Relaxed structures: MgHfPd2

In MgHfPd2, a fraction x of the Hf atoms was replaced by Ti. Every composition used one cell of 12 atoms with 3 of these sites, and the atoms and the lattice relaxed.

MgHfPd2 (Cmmm), relaxed in PBEsol (our DFT code):
{"group": "Cmmm", "cell": {"a": 4.595, "b": 4.6, "c": 6.48}, "sites": [["Hf", "2d", 0, 0, 0.5], ["Mg", "2a", 0, 0, 0], ["Pd", "4l", 0, 0.5, 0.2589]]}

MgHfPd2 (Cmmm), relaxed in r2SCAN-L (VASP):
{"group": "Cmmm", "cell": {"a": 4.631, "b": 4.634, "c": 6.526}, "sites": [["Hf", "2d", 0, 0, 0.5], ["Mg", "2a", 0, 0, 0], ["Pd", "4l", 0, 0.5, 0.2573]]}

MgHfPd2 (Cmmm), relaxed in HSE06 (our DFT code):
{"group": "Cmmm", "cell": {"a": 4.624, "b": 4.632, "c": 6.562}, "sites": [["Hf", "2d", 0, 0, 0.5], ["Mg", "2a", 0, 0, 0], ["Pd", "4l", 0, 0.5, 0.2593]]}

MgHfPd2 (Cmmm), relaxed in HSE12 (our DFT code):
{"group": "Cmmm", "cell": {"a": 4.618, "b": 4.626, "c": 6.571}, "sites": [["Hf", "2d", 0, 0, 0.5], ["Mg", "2a", 0, 0, 0], ["Pd", "4l", 0, 0.5, 0.2593]]}

Mg3Hf2TiPd6 (Cmmm), relaxed in r2SCAN-L (VASP):
{"group": "Cmmm", "cell": {"a": 4.565, "b": 13.678, "c": 6.555}, "sites": [["Hf", "4j", 0, 0.3357, 0.5], ["Mg", "2a", 0, 0, 0], ["Mg", "4i", 0, 0.3327, 0], ["Pd", "4l", 0, 0.5, 0.2581], ["Pd", "8n", 0, 0.1643, 0.2595], ["Ti", "2d", 0, 0, 0.5]]}

Mg3Hf2TiPd6 (Cmmm), relaxed in r2SCAN (our DFT code):
{"group": "Cmmm", "cell": {"a": 4.552, "b": 13.652, "c": 6.545}, "sites": [["Hf", "4j", 0, 0.3355, 0.5], ["Mg", "2a", 0, 0, 0], ["Mg", "4i", 0, 0.332, 0], ["Pd", "4l", 0, 0.5, 0.2602], ["Pd", "8n", 0, 0.1636, 0.2612], ["Ti", "2d", 0, 0, 0.5]]}

Mg3Hf2TiPd6 (Cmmm), relaxed in HSE06 (our DFT code):
{"group": "Cmmm", "cell": {"a": 4.557, "b": 13.655, "c": 6.583}, "sites": [["Hf", "4j", 0, 0.3359, 0.5], ["Mg", "2a", 0, 0, 0], ["Mg", "4i", 0, 0.3321, 0], ["Pd", "4l", 0, 0.5, 0.261], ["Pd", "8n", 0, 0.1632, 0.2622], ["Ti", "2d", 0, 0, 0.5]]}

Mg3Hf2TiPd6 (Cmmm), relaxed in HSE12 (our DFT code):
{"group": "Cmmm", "cell": {"a": 4.552, "b": 13.638, "c": 6.587}, "sites": [["Hf", "4j", 0, 0.336, 0.5], ["Mg", "2a", 0, 0, 0], ["Mg", "4i", 0, 0.3321, 0], ["Pd", "4l", 0, 0.5, 0.2609], ["Pd", "8n", 0, 0.1631, 0.2622], ["Ti", "2d", 0, 0, 0.5]]}

Mg3HfTi2Pd6 (Cmmm), relaxed in r2SCAN-L (VASP):
{"group": "Cmmm", "cell": {"a": 4.493, "b": 13.461, "c": 6.581}, "sites": [["Hf", "2c", 0, 0.5, 0.5], ["Mg", "2b", 0, 0.5, 0], ["Mg", "4i", 0, 0.1658, 0], ["Pd", "4k", 0, 0, 0.2595], ["Pd", "8n", 0, 0.3306, 0.2623], ["Ti", "4j", 0, 0.1688, 0.5]]}

Mg3HfTi2Pd6 (Cmmm), relaxed in HSE06 (our DFT code):
{"group": "Cmmm", "cell": {"a": 4.489, "b": 13.47, "c": 6.575}, "sites": [["Hf", "2d", 0, 0, 0.5], ["Mg", "2a", 0, 0, 0], ["Mg", "4i", 0, 0.3338, 0], ["Pd", "4l", 0, 0.5, 0.2622], ["Pd", "8n", 0, 0.1704, 0.2675], ["Ti", "4j", 0, 0.3315, 0.5]]}

MgTiPd2 (Cmmm), relaxed in PBEsol (our DFT code):
{"group": "Cmmm", "cell": {"a": 4.1, "b": 4.101, "c": 7.292}, "sites": [["Mg", "2a", 0, 0, 0], ["Pd", "4l", 0, 0.5, 0.2566], ["Ti", "2d", 0, 0, 0.5]]}

MgTiPd2 (Cmmm), relaxed in r2SCAN-L (VASP):
{"group": "Cmmm", "cell": {"a": 4.186, "b": 4.189, "c": 7.224}, "sites": [["Mg", "2a", 0, 0, 0], ["Pd", "4l", 0, 0.5, 0.2562], ["Ti", "2d", 0, 0, 0.5]]}
